Relaxed structures: Y3CuSe6

A uniaxial stress strained Y3CuSe6 along [001]. Positive strain is tensile. Indices refer to the conventional cell of the ordered crystal (P-1). The atoms and the rest of the lattice relaxed, so that the only stress is the imposed one.

Y3CuSe6 (P-1), relaxed in r2SCAN+SOC (our DFT code):
{"group": "P-1", "cell": {"a": 4.277, "b": 6.968, "c": 8.768, "alpha": 89.33, "beta": 78.8, "gamma": 80.84}, "sites": [["Cu", "1b", 0, 0, 0.5], ["Se", "2i", 0.1334, 0.6852, 0.6021], ["Se", "2i", 0.2011, 0.1495, 0.6985], ["Se", "2i", 0.4192, 0.2727, 0.0256], ["Y", "1a", 0, 0, 0], ["Y", "2i", 0.3635, 0.5532, 0.2764]]}

Y3CuSe6 (P-1), relaxed in HSE06 (our DFT code):
{"group": "P-1", "cell": {"a": 4.296, "b": 6.96, "c": 8.717, "alpha": 89.4, "beta": 78.94, "gamma": 80.89}, "sites": [["Cu", "1b", 0, 0, 0.5], ["Se", "2i", 0.1342, 0.6867, 0.6022], ["Se", "2i", 0.1985, 0.1525, 0.6985], ["Se", "2i", 0.4208, 0.2722, 0.0232], ["Y", "1a", 0, 0, 0], ["Y", "2i", 0.3617, 0.5506, 0.2767]]}

Y3CuSe6 (P-1), relaxed in HISS (our DFT code):
{"group": "P-1", "cell": {"a": 4.295, "b": 6.938, "c": 8.719, "alpha": 89.29, "beta": 78.79, "gamma": 81.07}, "sites": [["Cu", "1b", 0, 0, 0.5], ["Se", "2i", 0.1359, 0.6873, 0.6006], ["Se", "2i", 0.1942, 0.1522, 0.6979], ["Se", "2i", 0.4212, 0.2718, 0.0237], ["Y", "1a", 0, 0, 0], ["Y", "2i", 0.3624, 0.5493, 0.2763]]}

Y3CuSe6 (P-1), relaxed in LDA (CP2K):
{"group": "P-1", "cell": {"a": 4.131, "b": 6.898, "c": 8.504, "alpha": 90.72, "beta": 101.02, "gamma": 101.71}, "sites": [["Cu", "1b", 0, 0, 0.5], ["Se", "2i", 0.1166, 0.3097, 0.3868], ["Se", "2i", 0.2395, 0.8588, 0.3027], ["Se", "2i", 0.4039, 0.7193, 0.9817], ["Y", "1a", 0, 0, 0], ["Y", "2i", 0.3528, 0.4418, 0.7191]]}

Y3CuSe6 (P-1), +1% uniaxial strain along [001], relaxed in r2SCAN (our DFT code):
{"group": "P-1", "cell": {"a": 4.267, "b": 6.948, "c": 8.849, "alpha": 89.34, "beta": 78.62, "gamma": 80.91}, "sites": [["Cu", "1b", 0, 0, 0.5], ["Se", "2i", 0.1335, 0.6842, 0.6], ["Se", "2i", 0.1983, 0.148, 0.6991], ["Se", "2i", 0.4176, 0.2734, 0.0262], ["Y", "1a", 0, 0, 0], ["Y", "2i", 0.3663, 0.5535, 0.2759]]}

Y3CuSe6 (P-1), +1% uniaxial strain along [001], relaxed in PBEsol (our DFT code):
{"group": "P-1", "cell": {"a": 4.191, "b": 6.91, "c": 8.662, "alpha": 90.52, "beta": 101.15, "gamma": 100.9}, "sites": [["Cu", "1b", 0, 0, 0.5], ["Se", "2i", 0.1196, 0.3111, 0.3921], ["Se", "2i", 0.2237, 0.8561, 0.3021], ["Se", "2i", 0.4074, 0.7212, 0.9798], ["Y", "1a", 0, 0, 0], ["Y", "2i", 0.361, 0.4439, 0.721]]}

Y3CuSe6 (P-1), +1% uniaxial strain along [001], relaxed in HSE06 (our DFT code):
{"group": "P-1", "cell": {"a": 4.282, "b": 6.942, "c": 8.805, "alpha": 89.37, "beta": 78.76, "gamma": 81.01}, "sites": [["Cu", "1b", 0, 0, 0.5], ["Se", "2i", 0.1348, 0.6855, 0.5997], ["Se", "2i", 0.1957, 0.1509, 0.6992], ["Se", "2i", 0.4194, 0.273, 0.0241], ["Y", "1a", 0, 0, 0], ["Y", "2i", 0.3645, 0.551, 0.2761]]}

Y3CuSe6 (P-1), +1% uniaxial strain along [001], relaxed in HISS (our DFT code):
{"group": "P-1", "cell": {"a": 4.281, "b": 6.921, "c": 8.808, "alpha": 89.28, "beta": 78.6, "gamma": 81.18}, "sites": [["Cu", "1b", 0, 0, 0.5], ["Se", "2i", 0.1364, 0.6862, 0.5983], ["Se", "2i", 0.1912, 0.1507, 0.6986], ["Se", "2i", 0.4198, 0.2726, 0.0245], ["Y", "1a", 0, 0, 0], ["Y", "2i", 0.3653, 0.5496, 0.2758]]}

Y3CuSe6 (P-1), +1% uniaxial strain along [001], relaxed in LDA (CP2K):
{"group": "P-1", "cell": {"a": 4.12, "b": 6.877, "c": 8.59, "alpha": 90.61, "beta": 101.26, "gamma": 101.54}, "sites": [["Cu", "1b", 0, 0, 0.5], ["Se", "2i", 0.1172, 0.3117, 0.39], ["Se", "2i", 0.2356, 0.8601, 0.3021], ["Se", "2i", 0.4022, 0.7188, 0.9802], ["Y", "1a", 0, 0, 0], ["Y", "2i", 0.3572, 0.4417, 0.7202]]}

Y3CuSe6 (P-1), +2% uniaxial strain along [001], relaxed in r2SCAN (our DFT code):
{"group": "P-1", "cell": {"a": 4.258, "b": 6.919, "c": 8.937, "alpha": 89.31, "beta": 78.36, "gamma": 81.13}, "sites": [["Cu", "1b", 0, 0, 0.5], ["Se", "2i", 0.1344, 0.6824, 0.5979], ["Se", "2i", 0.1949, 0.1462, 0.6997], ["Se", "2i", 0.4172, 0.274, 0.0275], ["Y", "1a", 0, 0, 0], ["Y", "2i", 0.3691, 0.5543, 0.2754]]}

Y3CuSe6 (P-1), +2% uniaxial strain along [001], relaxed in PBEsol (our DFT code):
{"group": "P-1", "cell": {"a": 4.179, "b": 6.888, "c": 8.748, "alpha": 90.43, "beta": 101.4, "gamma": 100.73}, "sites": [["Cu", "1b", 0, 0, 0.5], ["Se", "2i", 0.1205, 0.3133, 0.3951], ["Se", "2i", 0.2201, 0.8578, 0.3016], ["Se", "2i", 0.4059, 0.7206, 0.9783], ["Y", "1a", 0, 0, 0], ["Y", "2i", 0.3648, 0.4434, 0.7221]]}

Y3CuSe6 (P-1), +2% uniaxial strain along [001], relaxed in HSE06 (our DFT code):
{"group": "P-1", "cell": {"a": 4.269, "b": 6.923, "c": 8.892, "alpha": 89.36, "beta": 78.55, "gamma": 81.13}, "sites": [["Cu", "1b", 0, 0, 0.5], ["Se", "2i", 0.1356, 0.6841, 0.5974], ["Se", "2i", 0.1927, 0.1493, 0.6998], ["Se", "2i", 0.4181, 0.2737, 0.025], ["Y", "1a", 0, 0, 0], ["Y", "2i", 0.3672, 0.5514, 0.2755]]}

Y3CuSe6 (P-1), +2% uniaxial strain along [001], relaxed in HISS (our DFT code):
{"group": "P-1", "cell": {"a": 4.268, "b": 6.902, "c": 8.895, "alpha": 89.28, "beta": 78.4, "gamma": 81.28}, "sites": [["Cu", "1b", 0, 0, 0.5], ["Se", "2i", 0.1371, 0.685, 0.5962], ["Se", "2i", 0.1881, 0.1492, 0.6992], ["Se", "2i", 0.4185, 0.2733, 0.0254], ["Y", "1a", 0, 0, 0], ["Y", "2i", 0.3679, 0.55, 0.2753]]}

Y3CuSe6 (P-1), +2% uniaxial strain along [001], relaxed in LDA (CP2K):
{"group": "P-1", "cell": {"a": 4.11, "b": 6.853, "c": 8.675, "alpha": 90.5, "beta": 101.56, "gamma": 101.35}, "sites": [["Cu", "1b", 0, 0, 0.5], ["Se", "2i", 0.1179, 0.3142, 0.3933], ["Se", "2i", 0.2314, 0.8618, 0.3015], ["Se", "2i", 0.4005, 0.7185, 0.9782], ["Y", "1a", 0, 0, 0], ["Y", "2i", 0.3619, 0.4412, 0.7216]]}

Y3CuSe6 (P-1), +3% uniaxial strain along [001], relaxed in r2SCAN (our DFT code):
{"group": "P-1", "cell": {"a": 4.252, "b": 6.886, "c": 9.025, "alpha": 89.27, "beta": 78.08, "gamma": 81.44}, "sites": [["Cu", "1b", 0, 0, 0.5], ["Se", "2i", 0.1357, 0.6803, 0.5961], ["Se", "2i", 0.1912, 0.1443, 0.7004], ["Se", "2i", 0.4179, 0.2744, 0.0291], ["Y", "1a", 0, 0, 0], ["Y", "2i", 0.3716, 0.5556, 0.2751]]}

Y3CuSe6 (P-1), +3% uniaxial strain along [001], relaxed in PBEsol (our DFT code):
{"group": "P-1", "cell": {"a": 4.172, "b": 6.856, "c": 8.833, "alpha": 90.33, "beta": 101.73, "gamma": 100.48}, "sites": [["Cu", "1b", 0, 0, 0.5], ["Se", "2i", 0.122, 0.3165, 0.3982], ["Se", "2i", 0.2163, 0.8603, 0.301], ["Se", "2i", 0.4052, 0.7203, 0.976], ["Y", "1a", 0, 0, 0], ["Y", "2i", 0.3688, 0.4421, 0.7234]]}

Y3CuSe6 (P-1), +3% uniaxial strain along [001], relaxed in r2SCAN+SOC (our DFT code):
{"group": "P-1", "cell": {"a": 4.25, "b": 6.884, "c": 9.031, "alpha": 89.23, "beta": 78.03, "gamma": 81.53}, "sites": [["Cu", "1b", 0, 0, 0.5], ["Se", "2i", 0.1361, 0.6799, 0.596], ["Se", "2i", 0.1908, 0.1443, 0.7005], ["Se", "2i", 0.4184, 0.2743, 0.0297], ["Y", "1a", 0, 0, 0], ["Y", "2i", 0.3717, 0.556, 0.275]]}

Y3CuSe6 (P-1), +3% uniaxial strain along [001], relaxed in HSE06 (our DFT code):
{"group": "P-1", "cell": {"a": 4.258, "b": 6.901, "c": 8.979, "alpha": 89.36, "beta": 78.31, "gamma": 81.27}, "sites": [["Cu", "1b", 0, 0, 0.5], ["Se", "2i", 0.1365, 0.6824, 0.595], ["Se", "2i", 0.1896, 0.1475, 0.7004], ["Se", "2i", 0.4168, 0.2742, 0.0262], ["Y", "1a", 0, 0, 0], ["Y", "2i", 0.3701, 0.5519, 0.2747]]}

Y3CuSe6 (P-1), +3% uniaxial strain along [001], relaxed in HISS (our DFT code):
{"group": "P-1", "cell": {"a": 4.256, "b": 6.884, "c": 8.983, "alpha": 89.27, "beta": 78.17, "gamma": 81.34}, "sites": [["Cu", "1b", 0, 0, 0.5], ["Se", "2i", 0.1371, 0.6836, 0.5939], ["Se", "2i", 0.1851, 0.1475, 0.6999], ["Se", "2i", 0.4164, 0.274, 0.0266], ["Y", "1a", 0, 0, 0], ["Y", "2i", 0.3713, 0.5504, 0.2745]]}

Y3CuSe6 (P-1), +3% uniaxial strain along [001], relaxed in LDA (CP2K):
{"group": "P-1", "cell": {"a": 4.103, "b": 6.821, "c": 8.76, "alpha": 90.38, "beta": 101.95, "gamma": 101.11}, "sites": [["Cu", "1b", 0, 0, 0.5], ["Se", "2i", 0.119, 0.3176, 0.3968], ["Se", "2i", 0.227, 0.8642, 0.301], ["Se", "2i", 0.3992, 0.7182, 0.9755], ["Y", "1a", 0, 0, 0], ["Y", "2i", 0.3673, 0.4399, 0.7233]]}

Y3CuSe6 (P-1), +3% uniaxial strain along [001], other dimensions held, relaxed in r2SCAN (our DFT code):
{"group": "P-1", "cell": {"a": 4.284, "b": 6.969, "c": 9.024, "alpha": 89.38, "beta": 78.53, "gamma": 80.79}, "sites": [["Cu", "1b", 0, 0, 0.5], ["Se", "2i", 0.1331, 0.6818, 0.5961], ["Se", "2i", 0.1893, 0.1465, 0.701], ["Se", "2i", 0.4159, 0.2741, 0.0271], ["Y", "1a", 0, 0, 0], ["Y", "2i", 0.3709, 0.5533, 0.2751]]}

Y3CuSe6 (P-1), +3% uniaxial strain along [001], other dimensions held, relaxed in PBEsol (our DFT code):
{"group": "P-1", "cell": {"a": 4.209, "b": 6.929, "c": 8.833, "alpha": 90.62, "beta": 101.25, "gamma": 101.03}, "sites": [["Cu", "1b", 0, 0, 0.5], ["Se", "2i", 0.1184, 0.3143, 0.3975], ["Se", "2i", 0.2131, 0.857, 0.3001], ["Se", "2i", 0.4048, 0.7208, 0.9784], ["Y", "1a", 0, 0, 0], ["Y", "2i", 0.3691, 0.4446, 0.7228]]}

Y3CuSe6 (P-1), +3% uniaxial strain along [001], other dimensions held, relaxed in HSE06 (our DFT code):
{"group": "P-1", "cell": {"a": 4.301, "b": 6.96, "c": 8.979, "alpha": 89.41, "beta": 78.61, "gamma": 80.9}, "sites": [["Cu", "1b", 0, 0, 0.5], ["Se", "2i", 0.1353, 0.6831, 0.5953], ["Se", "2i", 0.1865, 0.1495, 0.7009], ["Se", "2i", 0.4172, 0.2735, 0.0247], ["Y", "1a", 0, 0, 0], ["Y", "2i", 0.369, 0.5504, 0.2751]]}

Y3CuSe6 (P-1), +3% uniaxial strain along [001], other dimensions held, relaxed in HISS (our DFT code):
{"group": "P-1", "cell": {"a": 4.301, "b": 6.937, "c": 8.982, "alpha": 89.3, "beta": 78.47, "gamma": 81.06}, "sites": [["Cu", "1b", 0, 0, 0.5], ["Se", "2i", 0.137, 0.6839, 0.5941], ["Se", "2i", 0.1819, 0.1493, 0.7003], ["Se", "2i", 0.4176, 0.2731, 0.0251], ["Y", "1a", 0, 0, 0], ["Y", "2i", 0.3693, 0.5489, 0.2749]]}

Y3CuSe6 (P-1), +3% uniaxial strain along [001], other dimensions held, relaxed in LDA (CP2K):
{"group": "P-1", "cell": {"a": 4.136, "b": 6.898, "c": 8.76, "alpha": 90.76, "beta": 101.36, "gamma": 101.74}, "sites": [["Cu", "1b", 0, 0, 0.5], ["Se", "2i", 0.1146, 0.3149, 0.3957], ["Se", "2i", 0.2244, 0.8607, 0.3], ["Se", "2i", 0.399, 0.7185, 0.9783], ["Y", "1a", 0, 0, 0], ["Y", "2i", 0.3672, 0.4426, 0.7224]]}
